Relaxed structures: Hf2PtS6

One point defect at a time was put into Hf2PtS6: Hf vacancy; Pt vacancy; Hf-on-Pt antisite. The perfect cell has 36 atoms. Its lattice was held, and the atoms relaxed.

A neutral Hf vacancy in Hf2PtS6 (P-3m1), 36-atom cell, spin-polarized, relaxed in r2SCAN+D3(BJ):
{"group": "P3m1", "cell": {"a": 7.193, "c": 16.963}, "sites": [["Hf", "1b", "1/3", "2/3", 0.6715], ["Hf", "3d", 0.3318, 0.1659, 0.3222], ["Hf", "3d", 0.3334, 0.1667, 0.6714], ["Pt", "1b", "1/3", "2/3", 0.0067], ["Pt", "3d", 0.3329, 0.1665, 0.007], ["S", "1a", 0, 0, 0.2341], ["S", "1a", 0, 0, 0.5857], ["S", "1a", 0, 0, 0.9357], ["S", "1c", "2/3", "1/3", 0.078], ["S", "1c", "2/3", "1/3", 0.4077], ["S", "1c", "2/3", "1/3", 0.7574], ["S", "3d", 0.0002, 0.5001, 0.5861], ["S", "3d", 0.1666, 0.3331, 0.7575], ["S", "3d", 0.1669, 0.3337, 0.0774], ["S", "3d", 0.1692, 0.3383, 0.402], ["S", "3d", 0.5001, 0.0003, 0.9356], ["S", "3d", 0.5039, 0.0079, 0.2356]]}

A neutral Hf vacancy in Hf2PtS6 (P-3m1), 36-atom cell, spin-polarized, relaxed in rVV10 (doubtful):
{"group": "P3m1", "cell": {"a": 7.291, "c": 16.891}, "sites": [["Hf", "1b", "1/3", "2/3", 0.6712], ["Hf", "3d", 0.3322, 0.1661, 0.3221], ["Hf", "3d", 0.3334, 0.1667, 0.6711], ["Pt", "1b", "1/3", "2/3", 0.0066], ["Pt", "3d", 0.333, 0.1665, 0.007], ["S", "1a", 0, 0, 0.2322], ["S", "1a", 0, 0, 0.5843], ["S", "1a", 0, 0, 0.9334], ["S", "1c", "2/3", "1/3", 0.0805], ["S", "1c", "2/3", "1/3", 0.4089], ["S", "1c", "2/3", "1/3", 0.7585], ["S", "3d", 0.0002, 0.5001, 0.5846], ["S", "3d", 0.1661, 0.3322, 0.4038], ["S", "3d", 0.1666, 0.3331, 0.7586], ["S", "3d", 0.167, 0.334, 0.0794], ["S", "3d", 0.5003, 0.0005, 0.9333], ["S", "3d", 0.5032, 0.0064, 0.2351]]}

A neutral Pt vacancy in Hf2PtS6 (P-3m1), 36-atom cell, relaxed in r2SCAN+D3(BJ):
{"group": "C2", "cell": {"a": 12.459, "b": 7.193, "c": 16.963, "beta": 90.0}, "sites": [["Hf", "4c", 0.0034, 0.9856, 0.3266], ["Hf", "4c", 0.0034, 0.4855, 0.3267], ["Hf", "4c", 0.2467, 0.2349, 0.6737], ["Hf", "4c", 0.2468, 0.7353, 0.6731], ["Pt", "2a", 0, 0.5114, 0], ["Pt", "4c", 0.2318, 0.8105, 0.0048], ["S", "4c", 0.0789, 0.7395, 0.0802], ["S", "4c", 0.0798, 0.236, 0.7597], ["S", "4c", 0.08, 0.7362, 0.7582], ["S", "4c", 0.0863, 0.2355, 0.4122], ["S", "4c", 0.0868, 0.7355, 0.4118], ["S", "4c", 0.1027, 0.2494, 0.0621], ["S", "4c", 0.1393, 0.081, 0.9621], ["S", "4c", 0.1633, 0.9859, 0.5879], ["S", "4c", 0.1633, 0.4846, 0.588], ["S", "4c", 0.1637, 0.5474, 0.929], ["S", "4c", 0.17, 0.9852, 0.2411], ["S", "4c", 0.1703, 0.4846, 0.2411]]}

A neutral Pt vacancy in Hf2PtS6 (P-3m1), 36-atom cell, relaxed in rVV10:
{"group": "C2", "cell": {"a": 12.628, "b": 7.291, "c": 16.891, "beta": 90.0}, "sites": [["Hf", "4c", 0.0034, 0.9856, 0.3268], ["Hf", "4c", 0.0035, 0.4854, 0.3269], ["Hf", "4c", 0.2466, 0.2348, 0.6737], ["Hf", "4c", 0.2468, 0.7353, 0.6731], ["Pt", "2a", 0, 0.5125, 0], ["Pt", "4c", 0.2319, 0.8101, 0.0048], ["S", "4c", 0.0787, 0.7415, 0.0821], ["S", "4c", 0.0798, 0.236, 0.761], ["S", "4c", 0.0799, 0.7363, 0.7594], ["S", "4c", 0.0864, 0.2355, 0.4135], ["S", "4c", 0.0869, 0.7354, 0.4131], ["S", "4c", 0.1021, 0.2489, 0.0637], ["S", "4c", 0.1383, 0.08, 0.9609], ["S", "4c", 0.1632, 0.9859, 0.5866], ["S", "4c", 0.1632, 0.4846, 0.5867], ["S", "4c", 0.1637, 0.5467, 0.9268], ["S", "4c", 0.17, 0.9852, 0.2399], ["S", "4c", 0.1703, 0.4847, 0.2398]]}

A neutral Hf-on-Pt antisite in Hf2PtS6 (P-3m1), 36-atom cell, relaxed in r2SCAN+D3(BJ):
{"group": "P-3m1", "cell": {"a": 7.193, "c": 16.963}, "sites": [["Hf", "1a", 0, 0, 0], ["Hf", "2c", 0, 0, 0.3283], ["Hf", "6i", 0.0004, 0.5002, 0.6705], ["Pt", "3e", 0, 0.5, 0], ["S", "2d", "1/3", "2/3", 0.0705], ["S", "2d", "1/3", "2/3", 0.4149], ["S", "2d", "1/3", "2/3", 0.7544], ["S", "6i", 0.1659, 0.3317, 0.5856], ["S", "6i", 0.1672, 0.3344, 0.2433], ["S", "6i", 0.1758, 0.3517, 0.922]]}

A neutral Hf-on-Pt antisite in Hf2PtS6 (P-3m1), 36-atom cell, relaxed in rVV10:
{"group": "P-3m1", "cell": {"a": 7.291, "c": 16.891}, "sites": [["Hf", "1a", 0, 0, 0], ["Hf", "2c", 0, 0, 0.3281], ["Hf", "6i", 0.0004, 0.5002, 0.6704], ["Pt", "3e", 0, 0.5, 0], ["S", "2d", "1/3", "2/3", 0.0726], ["S", "2d", "1/3", "2/3", 0.4161], ["S", "2d", "1/3", "2/3", 0.7554], ["S", "6i", 0.1657, 0.3315, 0.5844], ["S", "6i", 0.1673, 0.3346, 0.242], ["S", "6i", 0.1748, 0.3496, 0.9201]]}
